Relaxed structures: Ti4GaC3

The amount of Nb in Ti4GaC3 was varied, by putting it in place of one Ti atom (3-fold site) in cells of 64 and 16 atoms. In each cell the atoms and the lattice relaxed.

Ti4GaC3 (P63/mmc), relaxed in LDA (GPAW):
{"group": "P6_3/mmc", "cell": {"a": 3.037, "c": 22.8}, "sites": [["C", "2a", 0, 0, 0], ["C", "4f", "1/3", "2/3", 0.6097], ["Ga", "2c", "1/3", "2/3", 0.25], ["Ti", "4e", 0, 0, 0.1557], ["Ti", "4f", "1/3", "2/3", 0.0519]]}

Ti4GaC3 (P63/mmc), relaxed in HSE06 (our DFT code):
{"group": "P6_3/mmc", "cell": {"a": 3.064, "c": 23.132}, "sites": [["C", "2a", 0, 0, 0], ["C", "4f", "1/3", "2/3", 0.6095], ["Ga", "2c", "1/3", "2/3", 0.25], ["Ti", "4e", 0, 0, 0.1548], ["Ti", "4f", "1/3", "2/3", 0.0514]]}

Ti4GaC3 (P63/mmc), relaxed in HSE03 (our DFT code):
{"group": "P6_3/mmc", "cell": {"a": 3.066, "c": 23.154}, "sites": [["C", "2a", 0, 0, 0], ["C", "4f", "1/3", "2/3", 0.6094], ["Ga", "2c", "1/3", "2/3", 0.25], ["Ti", "4e", 0, 0, 0.1547], ["Ti", "4f", "1/3", "2/3", 0.0514]]}

Nb substituting for Ti (3-fold site) in Ti4GaC3 (P63/mmc), 3.12% Nb, relaxed in r2SCAN (our DFT code):
{"group": "P3m1", "cell": {"a": 6.168, "c": 23.169}, "sites": [["C", "1a", 0, 0, 0.5001], ["C", "1a", 0, 0, 0.9996], ["C", "1b", "1/3", "2/3", 0.1094], ["C", "1b", "1/3", "2/3", 0.3903], ["C", "1c", "2/3", "1/3", 0.6099], ["C", "1c", "2/3", "1/3", 0.8899], ["C", "3d", 0.0002, 0.5001, 0.9996], ["C", "3d", 0.1666, 0.3333, 0.8899], ["C", "3d", 0.1667, 0.3333, 0.6099], ["C", "3d", 0.3329, 0.1664, 0.3902], ["C", "3d", 0.3352, 0.1676, 0.1092], ["C", "3d", 0.5, 0.0001, 0.5001], ["Ga", "1b", "1/3", "2/3", 0.7499], ["Ga", "1c", "2/3", "1/3", 0.25], ["Ga", "3d", 0.1695, 0.339, 0.2505], ["Ga", "3d", 0.3332, 0.1666, 0.7499], ["Nb", "1a", 0, 0, 0.1568], ["Ti", "1a", 0, 0, 0.3443], ["Ti", "1a", 0, 0, 0.6555], ["Ti", "1a", 0, 0, 0.8445], ["Ti", "1b", "1/3", "2/3", 0.5518], ["Ti", "1b", "1/3", "2/3", 0.9482], ["Ti", "1c", "2/3", "1/3", 0.0517], ["Ti", "1c", "2/3", "1/3", 0.4485], ["Ti", "3d", 0, 0.5, 0.6555], ["Ti", "3d", 0.0001, 0.5, 0.345], ["Ti", "3d", 0.0002, 0.5001, 0.8445], ["Ti", "3d", 0.0007, 0.5004, 0.1556], ["Ti", "3d", 0.1665, 0.333, 0.4484], ["Ti", "3d", 0.1671, 0.3341, 0.0515], ["Ti", "3d", 0.3333, 0.1667, 0.5519], ["Ti", "3d", 0.3335, 0.1667, 0.9482]]}

Nb substituting for Ti (3-fold site) in Ti4GaC3 (P63/mmc), 3.12% Nb, relaxed in PBEsol (our DFT code):
{"group": "P3m1", "cell": {"a": 6.124, "c": 23.002}, "sites": [["C", "1a", 0, 0, 0.5001], ["C", "1a", 0, 0, 0.9996], ["C", "1b", "1/3", "2/3", 0.1091], ["C", "1b", "1/3", "2/3", 0.3907], ["C", "1c", "2/3", "1/3", 0.6095], ["C", "1c", "2/3", "1/3", 0.8903], ["C", "3d", 0.0002, 0.5001, 0.9996], ["C", "3d", 0.1666, 0.3333, 0.8903], ["C", "3d", 0.1667, 0.3333, 0.6095], ["C", "3d", 0.333, 0.1665, 0.3906], ["C", "3d", 0.3355, 0.1678, 0.1087], ["C", "3d", 0.5, 0, 0.5001], ["Ga", "1b", "1/3", "2/3", 0.7499], ["Ga", "1c", "2/3", "1/3", 0.25], ["Ga", "3d", 0.1691, 0.3382, 0.2505], ["Ga", "3d", 0.3331, 0.1666, 0.75], ["Nb", "1a", 0, 0, 0.1566], ["Ti", "1a", 0, 0, 0.3446], ["Ti", "1a", 0, 0, 0.6552], ["Ti", "1a", 0, 0, 0.8447], ["Ti", "1b", "1/3", "2/3", 0.5518], ["Ti", "1b", "1/3", "2/3", 0.9482], ["Ti", "1c", "2/3", "1/3", 0.0516], ["Ti", "1c", "2/3", "1/3", 0.4485], ["Ti", "3d", 0, 0.5, 0.6553], ["Ti", "3d", 0, 0.5, 0.3452], ["Ti", "3d", 0.0002, 0.5001, 0.8447], ["Ti", "3d", 0.0007, 0.5004, 0.1554], ["Ti", "3d", 0.1665, 0.3331, 0.4485], ["Ti", "3d", 0.167, 0.3341, 0.0514], ["Ti", "3d", 0.3333, 0.1667, 0.5518], ["Ti", "3d", 0.3335, 0.1667, 0.9482]]}

Nb substituting for Ti (3-fold site) in Ti4GaC3 (P63/mmc), 3.12% Nb, relaxed in HSE06 (our DFT code):
{"group": "P3m1", "cell": {"a": 6.135, "c": 23.124}, "sites": [["C", "1a", 0, 0, 0.5001], ["C", "1a", 0, 0, 0.9996], ["C", "1b", "1/3", "2/3", 0.109], ["C", "1b", "1/3", "2/3", 0.3906], ["C", "1c", "2/3", "1/3", 0.6096], ["C", "1c", "2/3", "1/3", 0.8902], ["C", "3d", 0.0003, 0.5001, 0.9995], ["C", "3d", 0.1666, 0.3332, 0.8902], ["C", "3d", "1/6", "1/3", 0.6096], ["C", "3d", 0.3329, 0.1665, 0.3906], ["C", "3d", 0.3357, 0.1678, 0.1087], ["C", "3d", 0.5, 0.0001, 0.5001], ["Ga", "1b", "1/3", "2/3", 0.7499], ["Ga", "1c", "2/3", "1/3", 0.25], ["Ga", "3d", 0.169, 0.338, 0.2503], ["Ga", "3d", 0.333, 0.1665, 0.7499], ["Nb", "1a", 0, 0, 0.1563], ["Ti", "1a", 0, 0, 0.345], ["Ti", "1a", 0, 0, 0.6549], ["Ti", "1a", 0, 0, 0.8451], ["Ti", "1b", "1/3", "2/3", 0.5516], ["Ti", "1b", "1/3", "2/3", 0.9486], ["Ti", "1c", "2/3", "1/3", 0.0514], ["Ti", "1c", "2/3", "1/3", 0.4488], ["Ti", "3d", 0, 0.5, 0.6549], ["Ti", "3d", 0.0001, 0.5, 0.3456], ["Ti", "3d", 0.0002, 0.5001, 0.8451], ["Ti", "3d", 0.0004, 0.5002, 0.155], ["Ti", "3d", 0.1665, 0.3331, 0.4487], ["Ti", "3d", 0.167, 0.3339, 0.0513], ["Ti", "3d", 0.3334, 0.1667, 0.5516], ["Ti", "3d", 0.3335, 0.1668, 0.9485]]}

Nb substituting for Ti (3-fold site) in Ti4GaC3 (P63/mmc), 3.12% Nb, relaxed in HSE03 (our DFT code):
{"group": "P3m1", "cell": {"a": 6.139, "c": 23.145}, "sites": [["C", "1a", 0, 0, 0.5001], ["C", "1a", 0, 0, 0.9996], ["C", "1b", "1/3", "2/3", 0.109], ["C", "1b", "1/3", "2/3", 0.3907], ["C", "1c", "2/3", "1/3", 0.6095], ["C", "1c", "2/3", "1/3", 0.8903], ["C", "3d", 0.0003, 0.5001, 0.9996], ["C", "3d", 0.1666, 0.3332, 0.8903], ["C", "3d", 0.1667, 0.3333, 0.6095], ["C", "3d", 0.3329, 0.1665, 0.3906], ["C", "3d", 0.3356, 0.1678, 0.1087], ["C", "3d", 0.5, 0.0001, 0.5001], ["Ga", "1b", "1/3", "2/3", 0.7499], ["Ga", "1c", "2/3", "1/3", 0.25], ["Ga", "3d", 0.1689, 0.3378, 0.2504], ["Ga", "3d", 0.3331, 0.1665, 0.7499], ["Nb", "1a", 0, 0, 0.1561], ["Ti", "1a", 0, 0, 0.3451], ["Ti", "1a", 0, 0, 0.6548], ["Ti", "1a", 0, 0, 0.8452], ["Ti", "1b", "1/3", "2/3", 0.5516], ["Ti", "1b", "1/3", "2/3", 0.9486], ["Ti", "1c", "2/3", "1/3", 0.0514], ["Ti", "1c", "2/3", "1/3", 0.4488], ["Ti", "3d", 0, 0.5, 0.6548], ["Ti", "3d", 0.0001, 0.5, 0.3457], ["Ti", "3d", 0.0002, 0.5001, 0.8451], ["Ti", "3d", 0.0005, 0.5002, 0.1549], ["Ti", "3d", 0.1665, 0.3331, 0.4487], ["Ti", "3d", 0.167, 0.3339, 0.0513], ["Ti", "3d", 0.3334, 0.1667, 0.5516], ["Ti", "3d", 0.3335, 0.1668, 0.9485]]}

Nb substituting for Ti (3-fold site) in Ti4GaC3 (P63/mmc), 12.5% Nb, relaxed in r2SCAN (our DFT code):
16
Lattice="3.0896 0 0 -1.5448 2.6757 0 0 0 23.2353" pbc="T T T"
Ti 0 1.784 1.174
C 1.545 0.892 2.469
Nb 0 0 3.651
Ga 0 1.784 5.863
Ti 0 0 8.049
C 1.545 0.892 9.096
Ti 0 1.784 10.445
C 0 0 11.639
Ti 1.545 0.892 12.835
C 0 1.784 14.182
Ti 0 0 15.232
Ga 1.545 0.892 17.419
Ti 0 0 19.599
C 0 1.784 20.654
Ti 1.545 0.892 22.007
C 0 0 23.186

Nb substituting for Ti (3-fold site) in Ti4GaC3 (P63/mmc), 12.5% Nb, relaxed in PBEsol (our DFT code):
16
Lattice="3.0678 0 0 -1.5339 2.6568 0 0 0 23.0657" pbc="T T T"
Ti 0 1.771 1.161
C 1.534 0.886 2.443
Nb 0 0 3.618
Ga 0 1.771 5.825
Ti 0 0 7.995
C 1.534 0.886 9.04
Ti 0 1.771 10.369
C 0 0 11.554
Ti 1.534 0.886 12.74
C 0 1.771 14.069
Ti 0 0 15.115
Ga 1.534 0.886 17.291
Ti 0 0 19.463
C 0 1.771 20.512
Ti 1.534 0.886 21.845
C 0 0 23.018

Nb substituting for Ti (3-fold site) in Ti4GaC3 (P63/mmc), 12.5% Nb, relaxed in LDA (GPAW):
16
Lattice="3.0461 0 0 -1.523 2.638 0 0 0 22.8602" pbc="T T T"
Ti 0 1.759 1.154
C 1.523 0.879 2.432
Nb 0 0 3.594
Ga 0 1.759 5.775
Ti 0 0 7.91
C 1.523 0.879 8.953
Ti 0 1.759 10.271
C 0 0 11.451
Ti 1.523 0.879 12.631
C 0 1.759 13.95
Ti 0 0 14.993
Ga 1.523 0.879 17.137
Ti 0 0 19.277
C 0 1.759 20.323
Ti 1.523 0.879 21.645
C 0 0 22.814

Nb substituting for Ti (3-fold site) in Ti4GaC3 (P63/mmc), 12.5% Nb, relaxed in HSE06 (our DFT code):
16
Lattice="3.0729 0 0 -1.5364 2.6612 0 0 0 23.1902" pbc="T T T"
Ti 0 1.774 1.172
C 1.536 0.887 2.45
Nb 0 0 3.629
Ga 0 1.774 5.845
Ti 0 0 8.049
C 1.536 0.887 9.088
Ti 0 1.774 10.432
C 0 0 11.618
Ti 1.536 0.887 12.803
C 0 1.774 14.147
Ti 0 0 15.189
Ga 1.536 0.887 17.385
Ti 0 0 19.575
C 0 1.774 20.622
Ti 1.536 0.887 21.974
C 0 0 23.139

Nb substituting for Ti (3-fold site) in Ti4GaC3 (P63/mmc), 12.5% Nb, relaxed in HSE03 (our DFT code):
16
Lattice="3.0747 0 0 -1.5374 2.6628 0 0 0 23.2104" pbc="T T T"
Ti 0 1.775 1.171
C 1.537 0.888 2.452
Nb 0 0 3.63
Ga 0 1.775 5.851
Ti 0 0 8.057
C 1.537 0.888 9.097
Ti 0 1.775 10.441
C 0 0 11.628
Ti 1.537 0.888 12.814
C 0 1.775 14.158
Ti 0 0 15.2
Ga 1.537 0.888 17.4
Ti 0 0 19.594
C 0 1.775 20.641
Ti 1.537 0.888 21.992
C 0 0 23.16
